Relaxed structures: Fe5Co2Ni

In Fe5Co2Ni, every Ni atom was replaced by Pd or Pt. Each began in the structure of Fe5Co2Ni, and the atoms and the lattice relaxed within its symmetry.

Fe5Co2Pt (F222), held on the lattice of Fe5Co2Ni, spin-polarized, relaxed in PBEsol (VASP):
{"group": "F222", "cell": {"a": 4.874, "b": 7.247, "c": 9.922}, "sites": [["Co", "8h", 0.25, 0.25, 0.13], ["Fe", "4a", 0, 0, 0], ["Fe", "8g", 0, 0, 0.2464], ["Fe", "8h", 0.25, 0.25, 0.6265], ["Pt", "4b", 0, 0, 0.5]]}
